CaLaY2Ru (P4/mmm)

The starting structure is a calculated one from the Alexandria database (agm001612046).

How was it computed?
We optimised the atoms and lattice with plane-wave r2SCAN in our DFT code, keeping the symmetry. For comparison we relaxed it with the hybrid HSE06 (our DFT code).

Computing times, on virtual CPUs of a shared AMD EPYC server
Method | k-points | One run
r2SCAN (our DFT code) | 7×7×7 | 43 s on 1 CPU
r2SCAN (our DFT code, second run) | 7×7×7 | 25 s on 1 CPU
OFR2 (VASP) | 7×7×7 | not given
HSE06 (our DFT code) | 6×6×6 | 39 s on 4 CPUs
PBEsol+DMFT (w2dynamics) | 6×6×6 | not given
One run is the wall time to compute the 5-atom cell from scratch, at fixed geometry with those k-points, plus any analysis of its bands, orbitals and charges, which differs between methods. DMFT's k-points and times are for primitive cells, which can have fewer atoms, and one run covers its bands and all the iterations of its loop.

The plasma energy is the unscreened one, from the bands' slopes on the Fermi surface, which was sampled on a fine grid of its own, and not on the k-mesh. It is not the plasmon's energy, which is shifted by transitions between bands. Among metals that have been measured, Drude fits to optical data mostly come within 10% of such values for simple and noble metals. They are up to about 40% lower for transition metals and their compounds, and lower still for strongly correlated ones. The mean over directions is a root mean square. The product ρλ of resistivity and mean free path follows from the Fermi surface alone, which was sampled on a fine grid of its own, and not on the k-mesh. It assumes one mean free path λ for all electrons, and gives neither ρ nor λ by itself. The smaller it is, the less resistivity a thin film's or wire's surfaces add. As a guide to real films it is rough: among metals that have been measured, fits to resistivity against thickness match it for some, and are larger for most, at times tenfold. The mean over directions is a harmonic one, and can be far from the value in any one direction: here the values in the basal plane and along c differ by a factor of up to 1.6. HSE06 tends to make a metal's bands too wide and its moments too large, so a GGA is often nearer to measurement.

Where are the atoms?
The crystal is tetragonal (P4/mmm). Its primitive cell in extended XYZ format, in Å:
5
Lattice="5.5127 0 0 0 5.5127 0 0 0 5.5416" pbc="T T T"
Ca 0 0 0
Y 0 2.756 2.771
Y 2.756 0 2.771
Ru 2.756 2.756 2.771
La 2.756 2.756 0

What does the calculation predict?
Formation energy (eV/atom): r2SCAN gives −0.175, HSE06 gives −0.219
Volume per atom (Å³): r2SCAN gives 33.68, HSE06 gives 33.77
Drude plasma energy (mean over directions), in eV: r2SCAN gives 2.79
Resistivity times mean free path, ρλ (mean over directions), in 10⁻¹⁶ Ω m²: r2SCAN gives 28.6

It has no band gap in r2SCAN. It has none in HSE06 either. PBEsol in our DFT code disagrees on the resistivity times mean free path, ρλ (mean over directions), giving 21.4 × 10⁻¹⁶ Ω m². Dynamical mean-field theory (PBEsol+DMFT in w2dynamics; U = 4.7 eV and J = 0.62 eV on Ru d; no 4f states) describes the paramagnet at 600 K. Such results depend on U and J. The paramagnet is a Fermi liquid. It has a mass enhancement of 1.0 and no large unscreened d moment.

What is known of its stability?
At 0 K, PBEsol in our DFT code finds no imaginary vibration in a supercell of 40 atoms.